Trigonal Co8InO13 from first principles

The starting structure is that of NaTi8O13 (R-3), with Ti replaced by Co, and Na replaced by In.

VASP relaxed the atoms and the lattice in PBE+U, with PBE PAW potentials (O, Co, In_d), a 520 eV cutoff, Gaussian smearing of 0.05 eV, U = 3.32 eV on Co d and 4×4×4 k-points along the computed cell's own vectors. r2SCAN was run once at that geometry, with no U, from the same starting spins. The spins are collinear and spin–orbit coupling is left out, so no moment has an orbital part. An atom's moment is the part within a sphere round it, so the atoms' moments needn't add up to the cell's. In a test, such moments on V to Ni lay typically 0.2 to 0.4 μB from measured ordered moments. In a test, a search of spin orders like the one below ended with antiparallel spins for three in four known antiferromagnets, and with parallel ones for seven in eight ferromagnets.

Computing times, on virtual CPUs of a shared Intel Xeon server
Method | k-points | Work | Runs | Total CPU time
PBE+U (VASP) | 4×4×4 | 1 cell of 22 atoms, relaxed | 19 | 19 h
r2SCAN (VASP) | 4×4×4 | 1 cell of 22 atoms, fixed geometry | 1 | 4.2 h
A total includes any relaxation, mostly from another method's geometry, and further runs for band edges, spin states, other properties or references, whose cells and meshes can differ.

A machine-learned potential finds that the relaxed structure, once disturbed, distorts and gains about 30 meV per atom or more. In a metal, r2SCAN tends to overstate moments. The PBE+U formation energy is against the pure elements, each relaxed by the same method but with no U on Co. It includes the fitted corrections of Wang et al. (2021) that the Materials Project uses: −0.687 eV for each O and −1.638 eV for each Co. In a test on known compounds, such values lay typically 0.05 eV per atom from measured enthalpies, and over 0.18 in one case of ten. It doesn't show whether the crystal is stable against other compounds.

The crystal is trigonal (R-3). Its 22-atom cell in fractional coordinates:
a, b, c = 6.345, 6.345, 6.345 Å; α, β, γ = 78.6°, 78.6°, 78.6°
O 0 0 0
O 0.2418 0.2888 0.5961
O 0.5961 0.2418 0.2888
O 0.2888 0.5961 0.2418
O 0.7582 0.7112 0.4039
O 0.4039 0.7582 0.7112
O 0.7112 0.4039 0.7582
O 0.3689 0.1744 0.9965
O 0.9965 0.3689 0.1744
O 0.1744 0.9965 0.3689
O 0.6311 0.8256 0.0035
O 0.0035 0.6311 0.8256
O 0.8256 0.0035 0.6311
Co 0.6808 0.1264 0.899
Co 0.899 0.6808 0.1264
Co 0.1264 0.899 0.6808
Co 0.3192 0.8736 0.101
Co 0.101 0.3192 0.8736
Co 0.8736 0.101 0.3192
Co 0.2842 0.2842 0.2842
Co 0.7158 0.7158 0.7158
In 0.5 0.5 0.5

Spin moments in μB, in the same order of atoms:
PBE+U: 0.11 0.11 0.11 0.11 0.11 0.11 0.11 0.05 0.05 0.05 0.05 0.05 0.05 2.30 2.30 2.30 2.30 2.30 2.30 2.88 2.88 0.02
r2SCAN: 0.21 0.16 0.16 0.16 0.16 0.16 0.16 0.12 0.12 0.12 0.12 0.12 0.12 2.22 2.22 2.22 2.22 2.22 2.22 2.69 2.69 0.02

Property | Method and value
Net spin moment of the 22-atom cell | PBE+U gives 21.00 μB, r2SCAN gives 21.02 μB
Formation energy | PBE+U gives −1.161 eV/atom
Volume | PBE+U gives 11.01 Å³ per atom

In PBE+U the state given has parallel spins, and no gap or one of under 0.1 eV. Its spins started with sizes of 4 μB on Co. The crystal was first relaxed from a start with parallel spins, and two other patterns of signs were then tried at that geometry. The first state is the one given. The nearest other had antiparallel spins that cancel, and lay 63 meV per atom of Co above it. An order that wasn't tried may lie lower. The same was done from low starting moments on Co, which ended 35 meV per atom higher, with up to 0.1 μB on Co. The relaxation kept the symmetry of the atoms and their starting spins. Any distortions of under 0.02 Å were then averaged out.